Orthorhombic NbCr3 from first principles

This crystal was built from VCr3 (Immm) by replacing V by Nb.

Method
The geometry is from r2SCAN (our DFT code, 500 eV cutoff) under symmetry constraints. Single-point runs followed with RPA@r2SCAN (VASP). Values from the hybrid HSE06 (our DFT code) and PBEsol (our DFT code) follow a separate relaxation.

Computing times, on virtual CPUs of a shared AMD EPYC server
Method | k-points | One run
r2SCAN (our DFT code) | 14×14×14 | 63 s on 1 CPU
r2SCAN (GPAW) | 14×14×14 | not given
PBEsol (our DFT code) | 14×14×14 | 60 s on 1 CPU
revTPSS (VASP) | 14×14×14 | not given
TM (VASP) | 14×14×14 | not given
HSE12s (our DFT code) | 11×11×11 | 34 s on 8 CPUs
HSE06 (our DFT code) | 11×11×11 | 52 s on 8 CPUs
RPA@r2SCAN (VASP) | n/a | not given
One run is the wall time to compute the 4-atom cell from scratch, at fixed geometry with those k-points, plus any analysis of its bands, orbitals and charges, which differs between methods. The RPA's time for a cell covers about twenty starts of its program, on the primitive cell and several k-meshes, which count as one run.

The properties listed below are for a state with no moment on Cr. The RPA's numerical error is about 5 meV per atom in a crystal with a clear gap and 15 in one without, or at times three times that, so it doesn't resolve smaller differences. Its formation energies count from magnetic elements whose own energies can be 0.1 to 0.2 eV per atom off. HSE06 tends to make a metal's bands too wide and its moments too large, so a GGA is often nearer to measurement. The density of states is a broadened average over interpolated bands, and can be 20% or more from the value at the Fermi level itself.

Structure
Orthorhombic, Immm (No. 71), with a = 2.966 Å, b = 4.216 Å, c = 8.349 Å
Nb 2a (0, 0, 0)
Cr 2c (0, 0, 1/2), 4j (0, 1/2, 0.243)

Stability
At 0 K, r2SCAN finds no imaginary vibration at the zone centre. In r2SCAN it is unstable against its elements.

Properties
Formation energy (eV/atom): r2SCAN gives 0.309, HSE06 gives 0.878, PBEsol gives 0.107, RPA@r2SCAN gives 0.089
Volume per atom (Å³): r2SCAN gives 13.05, HSE06 gives 12.86, PBEsol gives 12.80
Bulk modulus (GPa): HSE06 gives 247, PBEsol gives 242
Density of states at E_F (states/eV per atom): r2SCAN gives 0.57, HSE06 gives 0.47, PBEsol gives 0.61
Shear modulus (GPa): HSE06 gives 95, PBEsol gives 95
Debye temperature from elasticity (K): HSE06 gives 491, PBEsol gives 489

It has no band gap in r2SCAN, and the states at the Fermi level are mainly Cr d. It has none in HSE12s or HSE06 either. The machine-learned potential MACE-MPA-0 disagrees on the shear modulus, giving 66 GPa.